Relaxed structures: TiPd

In TiPd, one Pd atom in 16 was replaced by Cu, Pt or Au. All runs used one cell of 32 atoms, in which the atoms and the lattice relaxed.

TiPd (Pmma), relaxed in BEEF-vdW (VASP):
{"group": "Pmma", "cell": {"a": 4.61, "b": 2.812, "c": 4.912}, "sites": [["Pd", "2f", 0.25, 0.5, 0.6893], ["Ti", "2e", 0.25, 0, 0.2021]]}

Cu substituting for Pd in TiPd (Pmma), 1 in 16, relaxed in r2SCAN (our DFT code):
{"group": "Imm2", "cell": {"a": 9.131, "b": 11.059, "c": 9.729}, "sites": [["Cu", "2b", 0, 0.5, 0.0336], ["Pd", "2a", 0, 0, 0.0327], ["Pd", "2a", 0, 0, 0.5303], ["Pd", "2b", 0, 0.5, 0.532], ["Pd", "4c", 0.246, 0.5, 0.2141], ["Pd", "4c", 0.2489, 0.5, 0.7203], ["Pd", "4d", 0, 0.2501, 0.5316], ["Pd", "4d", 0, 0.2541, 0.0312], ["Pd", "8e", 0.2497, 0.25, 0.2187], ["Ti", "4d", 0, 0.123, 0.7743], ["Ti", "4d", 0, 0.1254, 0.2737], ["Ti", "4d", 0, 0.3739, 0.7746], ["Ti", "4d", 0, 0.376, 0.2722], ["Ti", "8e", 0.249, 0.3747, 0.9771], ["Ti", "8e", 0.2499, 0.1241, 0.9761]]}

Cu substituting for Pd in TiPd (Pmma), 1 in 16, relaxed in PBEsol (our DFT code):
{"group": "Imm2", "cell": {"a": 9.063, "b": 10.971, "c": 9.663}, "sites": [["Cu", "2b", 0, 0.5, 0.0347], ["Pd", "2a", 0, 0, 0.0328], ["Pd", "2a", 0, 0, 0.5312], ["Pd", "2b", 0, 0.5, 0.5321], ["Pd", "4c", 0.2465, 0.5, 0.2142], ["Pd", "4c", 0.2493, 0.5, 0.7192], ["Pd", "4d", 0, 0.2501, 0.5321], ["Pd", "4d", 0, 0.2539, 0.0318], ["Pd", "8e", 0.2497, 0.25, 0.2181], ["Ti", "4d", 0, 0.1238, 0.7754], ["Ti", "4d", 0, 0.1255, 0.275], ["Ti", "4d", 0, 0.3747, 0.7758], ["Ti", "4d", 0, 0.3761, 0.2737], ["Ti", "8e", 0.249, 0.375, 0.9757], ["Ti", "8e", 0.2498, 0.1246, 0.975]]}

Cu substituting for Pd in TiPd (Pmma), 1 in 16, relaxed in BEEF-vdW (VASP):
{"group": "Imm2", "cell": {"a": 9.216, "b": 11.209, "c": 9.811}, "sites": [["Cu", "2b", 0, 0.5, 0.0324], ["Pd", "2a", 0, 0, 0.0315], ["Pd", "2a", 0, 0, 0.5295], ["Pd", "2b", 0, 0.5, 0.5308], ["Pd", "4c", 0.2465, 0.5, 0.2153], ["Pd", "4c", 0.2494, 0.5, 0.7203], ["Pd", "4d", 0, 0.2502, 0.5305], ["Pd", "4d", 0, 0.254, 0.0305], ["Pd", "8e", 0.2499, 0.25, 0.2197], ["Ti", "4d", 0, 0.1238, 0.7749], ["Ti", "4d", 0, 0.1254, 0.2745], ["Ti", "4d", 0, 0.3751, 0.7759], ["Ti", "4d", 0, 0.3762, 0.2731], ["Ti", "8e", 0.249, 0.375, 0.9762], ["Ti", "8e", 0.2497, 0.1244, 0.9754]]}

Cu substituting for Pd in TiPd (Pmma), 1 in 16, relaxed in HSE06 (our DFT code) (doubtful: the cells may differ in a second way, such as a distortion that only some of them made, so their differences needn't come from the stated change):
{"group": "Imm2", "cell": {"a": 9.146, "b": 11.037, "c": 9.719}, "sites": [["Cu", "2b", 0, 0.5, 0.0271], ["Pd", "2a", 0, 0, 0.0403], ["Pd", "2a", 0, 0, 0.5211], ["Pd", "2b", 0, 0.5, 0.5389], ["Pd", "4c", 0.2476, 0.5, 0.2073], ["Pd", "4c", 0.249, 0.5, 0.7305], ["Pd", "4d", 0, 0.25, 0.5318], ["Pd", "4d", 0, 0.254, 0.0305], ["Pd", "8e", 0.2492, 0.2501, 0.2186], ["Ti", "4d", 0, 0.1166, 0.7747], ["Ti", "4d", 0, 0.1336, 0.2693], ["Ti", "4d", 0, 0.3667, 0.7703], ["Ti", "4d", 0, 0.3831, 0.2734], ["Ti", "8e", 0.2498, 0.3671, 0.9799], ["Ti", "8e", 0.2499, 0.1167, 0.9757]]}

Pt substituting for Pd in TiPd (Pmma), 1 in 16, relaxed in r2SCAN (our DFT code):
{"group": "Imm2", "cell": {"a": 9.14, "b": 11.096, "c": 9.74}, "sites": [["Pd", "2a", 0, 0, 0.0291], ["Pd", "2a", 0, 0, 0.5333], ["Pd", "2b", 0, 0.5, 0.5306], ["Pd", "4c", 0.248, 0, 0.2159], ["Pd", "4c", 0.2487, 0, 0.7204], ["Pd", "4d", 0, 0.2487, 0.0321], ["Pd", "4d", 0, 0.25, 0.531], ["Pd", "8e", 0.2492, 0.2503, 0.7194], ["Pt", "2b", 0, 0.5, 0.0298], ["Ti", "4d", 0, 0.1244, 0.2735], ["Ti", "4d", 0, 0.1272, 0.7726], ["Ti", "4d", 0, 0.3752, 0.2716], ["Ti", "4d", 0, 0.3783, 0.7755], ["Ti", "8e", 0.2494, 0.3736, 0.4771], ["Ti", "8e", 0.2497, 0.377, 0.9766]]}

Pt substituting for Pd in TiPd (Pmma), 1 in 16, relaxed in PBEsol (our DFT code):
{"group": "Imm2", "cell": {"a": 9.075, "b": 11.006, "c": 9.672}, "sites": [["Pd", "2a", 0, 0, 0.0304], ["Pd", "2a", 0, 0, 0.533], ["Pd", "2b", 0, 0.5, 0.5317], ["Pd", "4c", 0.2485, 0, 0.2162], ["Pd", "4c", 0.2493, 0, 0.7191], ["Pd", "4d", 0, 0.2489, 0.0327], ["Pd", "4d", 0, 0.25, 0.5315], ["Pd", "8e", 0.2493, 0.2502, 0.7188], ["Pt", "2b", 0, 0.5, 0.0296], ["Ti", "4d", 0, 0.1247, 0.2748], ["Ti", "4d", 0, 0.1261, 0.7742], ["Ti", "4d", 0, 0.3753, 0.2732], ["Ti", "4d", 0, 0.377, 0.7765], ["Ti", "8e", 0.2495, 0.3743, 0.4755], ["Ti", "8e", 0.2497, 0.3762, 0.9754]]}

Pt substituting for Pd in TiPd (Pmma), 1 in 16, relaxed in BEEF-vdW (VASP):
{"group": "Imm2", "cell": {"a": 9.225, "b": 11.246, "c": 9.816}, "sites": [["Pd", "2a", 0, 0, 0.0287], ["Pd", "2a", 0, 0, 0.5318], ["Pd", "2b", 0, 0.5, 0.5301], ["Pd", "4c", 0.2482, 0, 0.2173], ["Pd", "4c", 0.249, 0, 0.7208], ["Pd", "4d", 0, 0.2488, 0.0312], ["Pd", "4d", 0, 0.2499, 0.5298], ["Pd", "8e", 0.2492, 0.2503, 0.7203], ["Pt", "2b", 0, 0.5, 0.0285], ["Ti", "4d", 0, 0.1247, 0.2744], ["Ti", "4d", 0, 0.1262, 0.7736], ["Ti", "4d", 0, 0.3756, 0.2721], ["Ti", "4d", 0, 0.3773, 0.7761], ["Ti", "8e", 0.2492, 0.3767, 0.976], ["Ti", "8e", 0.2494, 0.374, 0.4762]]}

Pt substituting for Pd in TiPd (Pmma), 1 in 16, relaxed in HSE06 (our DFT code) (doubtful: the cells may differ in a second way, such as a distortion that only some of them made, so their differences needn't come from the stated change):
{"group": "Imm2", "cell": {"a": 9.149, "b": 11.071, "c": 9.729}, "sites": [["Pd", "2a", 0, 0, 0.0219], ["Pd", "2a", 0, 0, 0.5402], ["Pd", "2b", 0, 0.5, 0.5218], ["Pd", "4c", 0.2491, 0, 0.2095], ["Pd", "4c", 0.2499, 0.5, 0.2278], ["Pd", "4d", 0, 0.2488, 0.0316], ["Pd", "4d", 0, 0.2503, 0.531], ["Pd", "8e", 0.2492, 0.2502, 0.7197], ["Pt", "2b", 0, 0.5, 0.0372], ["Ti", "4d", 0, 0.1165, 0.274], ["Ti", "4d", 0, 0.1332, 0.7694], ["Ti", "4d", 0, 0.3673, 0.2678], ["Ti", "4d", 0, 0.3846, 0.7759], ["Ti", "8e", 0.2498, 0.3667, 0.4805], ["Ti", "8e", 0.25, 0.3843, 0.9761]]}

Au substituting for Pd in TiPd (Pmma), 1 in 16, relaxed in r2SCAN (our DFT code):
{"group": "Imm2", "cell": {"a": 9.175, "b": 11.079, "c": 9.757}, "sites": [["Au", "2b", 0, 0.5, 0.0309], ["Pd", "2a", 0, 0, 0.0324], ["Pd", "2a", 0, 0, 0.5307], ["Pd", "2b", 0, 0.5, 0.5327], ["Pd", "4c", 0.2493, 0.5, 0.72], ["Pd", "4c", 0.2494, 0.5, 0.2166], ["Pd", "4d", 0, 0.2495, 0.0315], ["Pd", "4d", 0, 0.2505, 0.5324], ["Pd", "8e", 0.2498, 0.25, 0.2184], ["Ti", "4d", 0, 0.1232, 0.774], ["Ti", "4d", 0, 0.1251, 0.2718], ["Ti", "4d", 0, 0.3729, 0.7718], ["Ti", "4d", 0, 0.3741, 0.2776], ["Ti", "8e", 0.246, 0.128, 0.4758], ["Ti", "8e", 0.2491, 0.123, 0.9762]]}

Au substituting for Pd in TiPd (Pmma), 1 in 16, relaxed in PBEsol (our DFT code):
{"group": "Imm2", "cell": {"a": 9.103, "b": 10.994, "c": 9.691}, "sites": [["Au", "2b", 0, 0.5, 0.0325], ["Pd", "2a", 0, 0, 0.0325], ["Pd", "2a", 0, 0, 0.5318], ["Pd", "2b", 0, 0.5, 0.5325], ["Pd", "4c", 0.2493, 0.5, 0.7189], ["Pd", "4c", 0.2495, 0.5, 0.2168], ["Pd", "4d", 0, 0.2495, 0.032], ["Pd", "4d", 0, 0.2505, 0.5329], ["Pd", "8e", 0.2498, 0.2501, 0.2178], ["Ti", "4d", 0, 0.1239, 0.7751], ["Ti", "4d", 0, 0.1245, 0.2732], ["Ti", "4d", 0, 0.3734, 0.2789], ["Ti", "4d", 0, 0.3736, 0.7731], ["Ti", "8e", 0.2462, 0.1275, 0.4742], ["Ti", "8e", 0.2491, 0.1235, 0.9752]]}

Au substituting for Pd in TiPd (Pmma), 1 in 16, relaxed in BEEF-vdW (VASP):
{"group": "Imm2", "cell": {"a": 9.252, "b": 11.238, "c": 9.843}, "sites": [["Au", "2b", 0, 0.5, 0.0307], ["Pd", "2a", 0, 0, 0.0314], ["Pd", "2a", 0, 0, 0.5301], ["Pd", "2b", 0, 0.5, 0.5313], ["Pd", "4c", 0.2492, 0.5, 0.7205], ["Pd", "4c", 0.2496, 0.5, 0.2181], ["Pd", "4d", 0, 0.2493, 0.0304], ["Pd", "4d", 0, 0.2505, 0.5315], ["Pd", "8e", 0.2498, 0.2501, 0.2192], ["Ti", "4d", 0, 0.1238, 0.7746], ["Ti", "4d", 0, 0.1246, 0.2729], ["Ti", "4d", 0, 0.3734, 0.7725], ["Ti", "4d", 0, 0.3736, 0.2782], ["Ti", "8e", 0.2461, 0.1276, 0.4748], ["Ti", "8e", 0.2492, 0.1234, 0.9757]]}

Au substituting for Pd in TiPd (Pmma), 1 in 16, relaxed in HSE06 (our DFT code) (doubtful: the cells may differ in a second way, such as a distortion that only some of them made, so their differences needn't come from the stated change):
{"group": "Imm2", "cell": {"a": 9.175, "b": 11.05, "c": 9.757}, "sites": [["Au", "2b", 0, 0.5, 0.0242], ["Pd", "2a", 0, 0, 0.0388], ["Pd", "2a", 0, 0, 0.5234], ["Pd", "2b", 0, 0.5, 0.5396], ["Pd", "4c", 0.2494, 0.5, 0.2104], ["Pd", "4c", 0.2499, 0.5, 0.7268], ["Pd", "4d", 0, 0.2498, 0.0311], ["Pd", "4d", 0, 0.2504, 0.5323], ["Pd", "8e", 0.2499, 0.2499, 0.2182], ["Ti", "4d", 0, 0.1163, 0.7746], ["Ti", "4d", 0, 0.1325, 0.2685], ["Ti", "4d", 0, 0.3662, 0.7685], ["Ti", "4d", 0, 0.3816, 0.2783], ["Ti", "8e", 0.2458, 0.1342, 0.4793], ["Ti", "8e", 0.2494, 0.1166, 0.9757]]}
